Computed properties of TaMoRuCo5 (Amm2)

The starting structure is that of TaMoCo6 (P-6m2), with 1/6 of the Co replaced by Ru in one ordered arrangement.

How was it computed?
Our DFT code relaxed the cell in r2SCAN, with our DFT code's soft PAW datasets, plane waves to 500 eV, Gaussian smearing of 0.1 eV. That geometry also served for the hybrid HISS+SOC (our DFT code). A copy was also relaxed with the hybrid HSE06 (our DFT code) and PBEsol (our DFT code).

Computing times, on virtual CPUs of a shared AMD EPYC server
Method | k-points | One run
r2SCAN (our DFT code) | 10×9×9 | 3.2 min on 1 CPU
r2SCAN (VASP) | 10×9×9 | not given
PBEsol (our DFT code) | 10×9×9 | 2.1 min on 1 CPU
r2SCAN (our DFT code, second run) | 10×9×9 | 2.2 min on 1 CPU
HISS+SOC (our DFT code) | 8×7×7 | 11 min on 16 CPUs
HSE06 (our DFT code) | 8×7×7 | 2.3 min on 6 CPUs
One run is the wall time to compute the 8-atom cell from scratch, at fixed geometry with those k-points, plus any analysis of its bands, orbitals and charges, which differs between methods.

The properties listed below are for a state with no moment on Co. HSE06 tends to make a metal's bands too wide and its moments too large, so a GGA is often nearer to measurement. HISS+SOC tends to make a metal's bands too wide and its moments too large, so a GGA is often nearer to measurement. HISS is a doubly range-separated hybrid on PBE, with exact exchange only at middle range. The density of states is a broadened average over interpolated bands, and can be 20% or more from the value at the Fermi level itself.

Where are the atoms?
The crystal is orthorhombic (Amm2). Its primitive cell in fractional coordinates:
a, b, c = 4.129, 5.171, 5.171 Å; α, β, γ = 59.91°, 90°, 90°
Co 0 0.8429 0.8429
Co 0 0.834 0.3175
Co 0 0.3175 0.834
Co 0.5 0.16 0.6767
Co 0.5 0.6767 0.16
Mo 0 0.3394 0.3394
Ru 0.5 0.1624 0.1624
Ta 0.5 0.6672 0.6672

What is known of its stability?
At 0 K, the machine-learned potential MACE-MPA-0 finds no imaginary vibration in a supercell of 64 atoms.

What does the calculation predict?
Method | Formation energy (eV/atom) | Volume per atom (Å³) | Density of states within 0.4 eV of E_F (states/eV per atom)
r2SCAN | 0.018 | 11.94 | 0.83
HSE06 | 0.331 | 11.78 | 0.42
PBEsol | −0.164 | 11.82 | 0.97
HISS+SOC | n/a | n/a | 0.34

It has no band gap in r2SCAN, and the states at the Fermi level are mainly Co d. It has none in HISS+SOC or HSE06 either.